Relaxed structures: LiTl2SbCl6

One point defect at a time was put into LiTl2SbCl6: Tl vacancy; Li interstitial. The perfect cell has 30 atoms. Its lattice was held, and the atoms relaxed.

A neutral Tl vacancy in LiTl2SbCl6 (C2/m), 30-atom cell, spin-polarized, relaxed in HSE06:
29
Lattice="4.3473 0 -5.996 8.3095 0 6.0235 1.9811 -11.0014 6.0097" pbc="T T T"
Sb 8.439 0 -3.012
Cl 7.074 -1.751 -1.899
Cl 7.08 -5.408 -1.753
Cl 3.942 -3.721 -1.114
Cl 10.08 0 -1.096
Li 6.47 -3.944 0.038
Li 0.322 0 0.06
Cl 8.609 -3.471 1.04
Cl 2.608 0 0.95
Tl 8.352 -7.318 1.598
Tl 2.024 -3.684 1.585
Cl 5.543 -5.53 1.692
Tl 8.318 0 1.673
Cl 5.53 -9.195 1.778
Cl 11.859 -1.807 1.792
Cl 5.505 -1.805 1.883
Sb 4.194 -7.446 3.034
Sb 10.522 -3.555 3.048
Cl 9.055 -9.251 4.111
Cl 9.061 -5.594 4.257
Cl 2.702 -9.158 4.389
Cl 9.03 -1.843 4.403
Tl 12.586 -7.213 4.529
Tl 6.258 -3.788 4.515
Cl 5.923 -7.281 4.895
Li 8.451 -7.057 6.048
Cl 10.59 -7.531 7.05
Cl 7.524 -5.472 7.702
Cl 7.486 -9.196 7.893

A neutral Tl vacancy in LiTl2SbCl6 (C2/m), 30-atom cell, spin-polarized, relaxed in PBEsol:
29
Lattice="4.2915 0 -5.9116 8.1367 0 5.8907 1.9226 -10.743 5.9012" pbc="T T T"
Li 4.345 0 -5.85
Sb 8.334 0 -2.981
Cl 6.954 -1.764 -1.863
Cl 3.915 -3.712 -1.01
Cl 9.956 0 -1.018
Li 6.228 -3.665 -0.044
Cl 2.539 0 0.919
Cl 8.483 -3.402 0.994
Tl 8.115 -7.313 1.444
Tl 1.901 -3.43 1.455
Cl 5.513 -5.407 1.629
Cl 5.437 -9.024 1.696
Cl 11.651 -1.719 1.686
Tl 8.274 0 1.714
Cl 5.5 -1.803 1.854
Sb 4.081 -7.211 2.944
Sb 10.295 -3.532 2.934
Cl 8.877 -8.979 4.038
Cl 8.907 -5.518 4.068
Cl 2.693 -5.225 4.079
Cl 2.583 -8.906 4.339
Cl 8.797 -1.837 4.329
Tl 12.374 -6.965 4.412
Tl 6.16 -3.778 4.423
Cl 5.838 -7.031 4.891
Li 8.151 -7.078 5.857
Cl 10.406 -7.341 6.895
Cl 7.436 -5.336 7.53
Cl 7.423 -8.94 7.755

A neutral Tl vacancy in LiTl2SbCl6 (C2/m), 30-atom cell, spin-polarized, relaxed in r2SCAN:
29
Lattice="4.3318 0 -5.9684 8.2219 0 5.9537 1.945 -10.8842 5.9611" pbc="T T T"
Sb 8.4 0 -3.012
Cl 7.043 -1.761 -1.869
Cl 3.977 -3.704 -1.068
Cl 10.065 0 -1.072
Li 6.307 -3.773 -0.03
Li 0.087 0 0.058
Cl 8.545 -3.47 1.037
Cl 2.549 0 0.961
Tl 8.246 -7.322 1.479
Tl 1.97 -3.562 1.486
Cl 5.525 -5.477 1.646
Cl 5.48 -9.123 1.703
Cl 11.757 -1.762 1.696
Tl 8.322 0 1.682
Cl 5.501 -1.813 1.857
Sb 4.137 -7.334 2.984
Sb 10.413 -3.55 2.977
Cl 8.988 -9.123 4.092
Cl 9.022 -5.558 4.174
Cl 2.745 -5.326 4.181
Cl 2.637 -9.043 4.369
Cl 8.914 -1.841 4.361
Tl 12.484 -7.097 4.468
Tl 6.207 -3.787 4.476
Cl 5.922 -7.18 4.893
Li 8.252 -7.111 5.931
Cl 10.49 -7.414 6.998
Cl 7.47 -5.407 7.607
Cl 7.446 -9.072 7.818
